Relaxed structures: ScIn2Ga2N5

One point defect at a time was put into ScIn2Ga2N5: O interstitial; F interstitial. The perfect cell has 30 atoms. Its lattice was held, and the atoms relaxed.

ScIn2Ga2N5 (R3m), relaxed in r2SCAN:
{"group": "R3m", "cell": {"a": 3.373, "c": 41.612}, "sites": [["Ga", "3a", 0, 0, 0.0039], ["Ga", "3a", 0, 0, 0.3986], ["In", "3a", 0, 0, 0.1993], ["In", "3a", 0, 0, 0.6041], ["N", "3a", 0, 0, 0.0506], ["N", "3a", 0, 0, 0.2509], ["N", "3a", 0, 0, 0.4451], ["N", "3a", 0, 0, 0.6564], ["N", "3a", 0, 0, 0.8456], ["Sc", "3a", 0, 0, 0.7955]]}

ScIn2Ga2N5 (R3m), relaxed in r2SCAN+rVV10:
{"group": "R3m", "cell": {"a": 3.364, "c": 41.529}, "sites": [["Ga", "3a", 0, 0, 0.6015], ["Ga", "3a", 0, 0, 0.9961], ["In", "3a", 0, 0, 0.3959], ["In", "3a", 0, 0, 0.8007], ["N", "3a", 0, 0, 0.1544], ["N", "3a", 0, 0, 0.3436], ["N", "3a", 0, 0, 0.5549], ["N", "3a", 0, 0, 0.7492], ["N", "3a", 0, 0, 0.9494], ["Sc", "3a", 0, 0, 0.2044]]}

A neutral O interstitial in ScIn2Ga2N5 (R3m), 30-atom cell, relaxed in r2SCAN:
31
Lattice="-5.0595 -2.9211 0 5.0595 -2.9211 0 1.6865 0.9737 13.8706" pbc="T T T"
N 0.117 -4.087 0.393
N 1.655 -1.165 0.394
N 3.415 -3.514 0.589
O -1.644 -2.043 0.938
In 0.026 -3.662 2.549
In 1.747 -0.74 2.549
In 3.416 -3.635 2.81
N 1.686 -4.658 3.437
N 0.087 -1.739 3.435
N 3.416 -1.648 3.483
In 1.714 -4.764 5.568
In 0.059 -1.846 5.566
In 3.415 -1.805 5.609
N -1.644 -2.781 6.437
N 1.736 -2.82 6.424
N 5.096 -2.822 6.415
Sc -1.647 -2.971 8.498
Sc 1.733 -2.979 8.49
Sc 0.041 -0.065 8.479
N 0.043 -3.97 9.184
N -1.641 -1.038 9.21
N 1.725 -1.043 9.203
Ga 0.043 -4.053 11.098
Ga -1.649 -1.095 11.134
Ga 1.734 -1.097 11.13
N -3.331 -2.082 11.734
N 0.043 -2.092 11.729
N 3.416 -2.08 11.735
Ga 0.043 -2.449 13.602
Ga 3.338 -2.043 13.68
Ga 1.806 0.877 13.68

A neutral O interstitial in ScIn2Ga2N5 (R3m), 30-atom cell, relaxed in PBEsol:
31
Lattice="-5.0479 -2.9144 0 5.0479 -2.9144 0 1.6826 0.9715 13.8361" pbc="T T T"
N 0.113 -4.1 0.398
N 1.654 -1.185 0.399
N 3.408 -3.551 0.607
O -1.64 -2.069 0.944
In 0.023 -3.625 2.54
In 1.746 -0.709 2.54
In 3.408 -3.584 2.817
N 1.682 -4.618 3.426
N 0.087 -1.705 3.424
N 3.408 -1.605 3.489
In 0.059 -1.824 5.549
In 1.71 -4.735 5.551
In 3.408 -1.78 5.607
N -1.64 -2.75 6.427
N 1.73 -2.796 6.41
N 5.086 -2.799 6.401
Sc -1.643 -2.966 8.474
Sc 1.729 -2.975 8.463
Sc 0.042 -0.069 8.453
N 0.043 -3.966 9.147
N -1.638 -1.039 9.176
N 1.722 -1.045 9.168
Ga 0.043 -4.06 11.063
Ga -1.647 -1.108 11.101
Ga 1.731 -1.111 11.097
N -3.325 -2.094 11.704
N 0.043 -2.103 11.689
N 3.409 -2.091 11.705
Ga 0.043 -2.471 13.559
Ga 3.334 -2.064 13.653
Ga 1.798 0.85 13.652

A neutral O interstitial in ScIn2Ga2N5 (R3m), 30-atom cell, relaxed in r2SCAN+rVV10:
31
Lattice="-5.046 -2.9133 0 5.046 -2.9133 0 1.682 0.9711 13.843" pbc="T T T"
N 0.116 -4.096 0.394
N 1.651 -1.182 0.395
N 3.406 -3.529 0.593
O -1.64 -2.063 0.952
In 0.024 -3.625 2.536
In 1.744 -0.71 2.537
In 3.407 -3.596 2.806
N 1.679 -4.62 3.427
N 0.089 -1.708 3.425
N 3.407 -1.613 3.477
In 0.059 -1.829 5.549
In 1.709 -4.739 5.551
In 3.406 -1.787 5.596
N -1.64 -2.759 6.425
N 1.731 -2.8 6.41
N 5.082 -2.803 6.401
Sc -1.643 -2.968 8.479
Sc 1.729 -2.976 8.47
Sc 0.041 -0.07 8.459
N 0.043 -3.965 9.166
N -1.636 -1.041 9.194
N 1.72 -1.046 9.186
Ga 0.043 -4.053 11.077
Ga -1.645 -1.103 11.114
Ga 1.729 -1.105 11.11
N -3.323 -2.088 11.712
N 0.043 -2.096 11.707
N 3.408 -2.086 11.713
Ga 0.043 -2.461 13.575
Ga 3.33 -2.059 13.654
Ga 1.801 0.853 13.654

A neutral F interstitial in ScIn2Ga2N5 (R3m), 30-atom cell, relaxed in r2SCAN:
31
Lattice="-5.0595 -2.9211 0 5.0595 -2.9211 0 1.6865 0.9737 13.8706" pbc="T T T"
N -0.045 -3.983 0.322
N -3.319 -3.812 0.323
N -1.533 -1.062 0.323
F 1.741 -2.953 1.744
In 0.021 -3.946 2.543
In -1.599 -1.024 2.543
In 1.741 -0.967 2.543
N -3.319 -1.993 3.46
N 0.042 -1.972 3.46
N 3.44 -1.972 3.461
In -3.319 -1.988 5.567
In 0.047 -1.974 5.567
In 3.435 -1.974 5.568
N -1.632 -2.952 6.418
N 1.741 -2.953 6.39
N 0.055 -0.032 6.418
Sc -1.632 -2.95 8.5
Sc 1.739 -2.953 8.482
Sc 0.056 -0.032 8.5
N 0.054 -3.926 9.169
N -1.636 -0.998 9.169
N 1.745 -1.012 9.169
Ga 0.059 -3.923 11.107
Ga -1.634 -1.007 11.107
Ga 1.738 -1.005 11.107
N -3.318 -1.98 11.666
N 0.054 -1.978 11.666
N 3.428 -1.978 11.711
Ga -3.319 -1.979 13.614
Ga 0.054 -1.979 13.614
Ga 3.428 -1.979 13.662

A neutral F interstitial in ScIn2Ga2N5 (R3m), 30-atom cell, relaxed in PBEsol:
31
Lattice="-5.0479 -2.9144 0 5.0479 -2.9144 0 1.6826 0.9715 13.8361" pbc="T T T"
N -0.042 -3.973 0.325
N -3.311 -3.806 0.326
N -1.532 -1.058 0.326
F 1.737 -2.946 1.744
In 0.013 -3.941 2.54
In -1.588 -1.026 2.541
In 1.737 -0.956 2.541
N -3.311 -1.981 3.457
N 0.048 -1.971 3.457
N 3.426 -1.971 3.458
In -3.311 -1.983 5.559
In 0.047 -1.97 5.559
In 3.427 -1.97 5.56
N -1.628 -2.945 6.406
N 1.737 -2.946 6.38
N 0.055 -0.031 6.406
Sc -1.628 -2.944 8.477
Sc 1.735 -2.947 8.459
Sc 0.056 -0.032 8.477
N 0.054 -3.917 9.135
N -1.632 -0.996 9.135
N 1.741 -1.009 9.135
Ga 0.059 -3.914 11.073
Ga -1.63 -1.006 11.073
Ga 1.734 -1.003 11.073
N -3.311 -1.975 11.633
N 0.054 -1.974 11.633
N 3.42 -1.974 11.673
Ga -3.311 -1.975 13.582
Ga 0.054 -1.974 13.582
Ga 3.42 -1.974 13.624

A neutral F interstitial in ScIn2Ga2N5 (R3m), 30-atom cell, relaxed in r2SCAN+rVV10:
31
Lattice="-5.046 -2.9133 0 5.046 -2.9133 0 1.682 0.9711 13.843" pbc="T T T"
N -0.043 -3.972 0.32
N -3.31 -3.804 0.321
N -1.531 -1.058 0.321
F 1.736 -2.945 1.741
In 0.019 -3.936 2.535
In -1.593 -1.023 2.536
In 1.736 -0.962 2.536
N -3.31 -1.986 3.453
N 0.043 -1.968 3.453
N 3.429 -1.968 3.453
In -3.31 -1.982 5.554
In 0.046 -1.969 5.554
In 3.426 -1.969 5.556
N -1.628 -2.944 6.405
N 1.736 -2.945 6.378
N 0.055 -0.032 6.405
Sc -1.627 -2.942 8.483
Sc 1.735 -2.946 8.465
Sc 0.056 -0.032 8.483
N 0.054 -3.916 9.153
N -1.631 -0.995 9.153
N 1.741 -1.009 9.153
Ga 0.059 -3.913 11.087
Ga -1.629 -1.004 11.087
Ga 1.734 -1.003 11.087
N -3.31 -1.974 11.643
N 0.054 -1.973 11.643
N 3.419 -1.973 11.688
Ga -3.31 -1.974 13.589
Ga 0.054 -1.973 13.589
Ga 3.419 -1.973 13.635
